Relaxed structures: Ag4CdGe2S7

In Ag4CdGe2S7, one Ag atom in 8 (site 4 of 4) was replaced by Ca, Ni or Pd. All runs used one cell of 28 atoms, in which the atoms and the lattice relaxed.

Ca substituting for Ag (site 4 of 4) in Ag4CdGe2S7 (Cc), 1 in 8, relaxed in r2SCAN:
28
Lattice="-0.0289 -7.0037 -0.0183 -8.9344 3.4659 0.1636 0.7868 -0.0233 -10.4506" pbc="T T T"
Ag -4.091 -1.299 -9.664
S -7.479 2.178 -9.514
S -3.543 1.096 -8.887
S -0.114 -4.748 -8.463
Ag -0.633 -2.235 -8.505
Ge -5.677 2.247 -8.048
S -5.379 -2.496 -7.788
Ge -1.838 -5.767 -7.461
Ag -3.21 -2.286 -6.74
Cd -7.133 -1.099 -6.607
S -1.328 -0.757 -6.616
S -6.297 1.222 -5.999
S -2.444 -4.499 -5.748
Ag -8.265 2.347 -4.88
S -7.628 -2.229 -4.342
Ca -4.18 1.212 -4.12
Ag -0.906 -4.806 -3.721
S -4.168 -1.603 -3.638
S -0.646 -2.313 -3.145
Ge -6.143 -2.322 -2.709
S -5.75 -4.468 -2.224
Ge -2.399 -1.374 -2.115
S -2.105 0.829 -1.937
Cd -7.72 1.154 -1.257
S -6.882 -1.264 -0.914
Ag -3.785 -4.685 -0.575
Ag -0.139 -5.992 -0.183
S -2.869 -2.371 -0.24

Ca substituting for Ag (site 4 of 4) in Ag4CdGe2S7 (Cc), 1 in 8, relaxed in PBEsol:
28
Lattice="0.0075 -6.8916 0.0074 -8.8677 3.456 0.1338 0.7616 0.0111 -10.3285" pbc="T T T"
Ag -4.121 -1.201 -9.665
S -7.374 2.261 -9.441
S -3.582 1.131 -8.84
Ag -0.52 -2.208 -8.497
S -0.068 -4.668 -8.395
Ge -5.593 2.324 -7.932
S -5.175 -2.305 -7.664
Ge -1.804 -5.692 -7.396
S -1.406 -0.855 -6.658
Cd -7.04 -1.022 -6.583
Ag -3.395 -2.179 -6.011
S -6.275 1.289 -5.904
S -2.344 -4.422 -5.652
Ag -8.316 2.404 -4.991
S -7.601 -2.158 -4.355
Ca -4.129 1.235 -4.087
Ag -0.879 -4.728 -3.639
S -4.105 -1.531 -3.622
S -0.598 -2.261 -3.165
Ge -6.114 -2.259 -2.718
S -5.662 -4.386 -2.204
Ge -2.327 -1.329 -2.071
S -2.041 -6.005 -1.854
Cd -7.657 1.178 -1.289
S -6.854 -1.212 -0.904
Ag -3.753 -4.58 -0.587
Ag -0.093 -5.909 -0.177
S -2.851 -2.312 -0.187

Ni substituting for Ag (site 4 of 4) in Ag4CdGe2S7 (Cc), 1 in 8, spin-polarized, relaxed in r2SCAN:
28
Lattice="-0.0058 -6.7807 -0.0288 -8.7572 3.3827 0.0472 0.6274 -0.0436 -10.4285" pbc="T T T"
Ag 0.576 -6.076 -10.183
Ag -4.21 -1.118 -9.883
S -7.077 1.862 -9.576
Ag -0.74 -2.012 -8.971
S -3.697 1.155 -8.836
S -0.322 -4.554 -8.299
Ge -5.544 2.2 -8.002
S -5.073 -2.434 -7.787
Ge -1.989 -5.634 -7.265
S -1.456 -0.94 -6.851
Cd -7.015 -1.141 -6.788
S -6.197 1.209 -6.096
Ag -3.409 -2.21 -5.855
S -2.792 -4.645 -5.465
Ag -8.283 2.481 -5.183
S -7.518 -1.997 -4.458
Ni -4.581 1.181 -4.475
S -4.121 -0.991 -3.723
Ag -1.06 -4.697 -3.646
S -0.613 -2.179 -3.234
Ge -5.937 -2.215 -2.918
S -5.438 -4.427 -2.744
Ge -2.31 -1.184 -2.183
S -1.77 -5.934 -1.613
Cd -7.383 1.114 -1.596
S -6.783 -1.322 -1.06
Ag -3.827 -4.718 -0.814
S -2.923 -2.354 -0.443

Ni substituting for Ag (site 4 of 4) in Ag4CdGe2S7 (Cc), 1 in 8, spin-polarized, relaxed in PBEsol:
28
Lattice="-0.0156 -6.7036 -0.0267 -8.6622 3.3316 0.0061 0.5738 -0.0395 -10.2804" pbc="T T T"
Ag 0.536 -5.954 -10.085
Ag -4.281 -1.147 -9.757
S -7.089 1.889 -9.509
Ag -0.745 -2.019 -8.834
S -3.713 1.095 -8.78
S -0.346 -4.496 -8.219
Ge -5.543 2.163 -7.921
S -5.016 -2.401 -7.664
Ge -2.026 -5.587 -7.19
Cd -6.989 -1.16 -6.726
S -1.473 -0.978 -6.742
S -6.171 1.154 -6.004
Ag -3.387 -2.238 -5.751
S -2.829 -4.623 -5.343
Ag -8.214 2.403 -5.178
S -7.502 -2.047 -4.434
Ni -4.584 1.117 -4.44
S -4.106 -0.923 -3.741
Ag -1.058 -4.605 -3.625
S -0.6 -2.156 -3.21
Ge -5.881 -2.206 -2.902
S -5.308 -4.419 -2.709
Ge -2.305 -1.125 -2.167
S -1.751 -5.795 -1.598
Cd -7.289 1.119 -1.63
S -6.756 -1.297 -1.046
Ag -3.764 -4.595 -0.776
S -2.901 -2.285 -0.395

Pd substituting for Ag (site 4 of 4) in Ag4CdGe2S7 (Cc), 1 in 8, spin-polarized, relaxed in r2SCAN:
28
Lattice="0.0489 -6.7972 0.011 -8.7149 3.4622 -0.0147 0.5726 0.0114 -10.614" pbc="T T T"
Ag 0.506 -5.901 -10.291
Ag -4.182 -1.037 -10.069
S -7.067 2.138 -9.932
S -3.7 1.272 -9.052
Ag -0.632 -1.983 -9.045
S -0.3 -4.499 -8.309
Ge -5.572 2.353 -8.314
S -4.975 -2.327 -7.945
Ge -2.005 -5.599 -7.368
S -1.47 -0.877 -6.976
Cd -6.886 -1.051 -6.9
S -6.431 1.468 -6.462
Ag -3.359 -2.219 -5.934
S -2.864 -4.709 -5.539
Ag 0.258 -0.637 -5.14
Pd -4.799 0.607 -5.019
S -7.377 -1.761 -4.488
Ag -1.092 -4.741 -3.766
S -3.981 -1.155 -3.666
S -0.58 -2.189 -3.251
Ge -5.892 -2.184 -2.869
S -5.358 -4.324 -2.785
Ge -2.216 -1.179 -2.121
Cd -7.287 1.188 -1.7
S -1.686 -5.899 -1.623
S -6.705 -1.208 -1.05
Ag -3.748 -4.633 -0.877
S -2.788 -2.318 -0.35

Pd substituting for Ag (site 4 of 4) in Ag4CdGe2S7 (Cc), 1 in 8, spin-polarized, relaxed in PBEsol (doubtful):
28
Lattice="0.011 -6.6966 0.0404 -8.7014 3.3625 -0.0316 0.5704 0.0607 -10.3847" pbc="T T T"
Ag 0.544 -5.782 -10.182
Ag -4.248 -1.023 -9.827
S -7.116 2.089 -9.701
S -3.725 1.256 -8.911
Ag -0.635 -1.969 -8.845
S -0.281 -4.425 -8.233
Ge -5.589 2.32 -8.091
S -5.005 -2.25 -7.724
Ge -2.009 -5.464 -7.244
S -1.499 -0.867 -6.833
Cd -6.96 -1.025 -6.741
S -6.385 1.406 -6.208
Ag -3.392 -2.094 -5.787
S -2.807 -4.504 -5.419
Ag 0.253 -0.735 -5.093
Pd -4.693 0.882 -4.664
S -7.454 -1.894 -4.424
Ag -1.082 -4.659 -3.68
S -4.042 -1.063 -3.624
S -0.582 -2.184 -3.193
Ge -5.909 -2.224 -2.837
S -5.337 -4.408 -2.697
Ge -2.256 -1.166 -2.094
Cd -7.304 1.113 -1.666
S -1.741 -5.774 -1.585
S -6.738 -1.262 -0.991
Ag -3.76 -4.546 -0.79
S -2.839 -2.278 -0.293
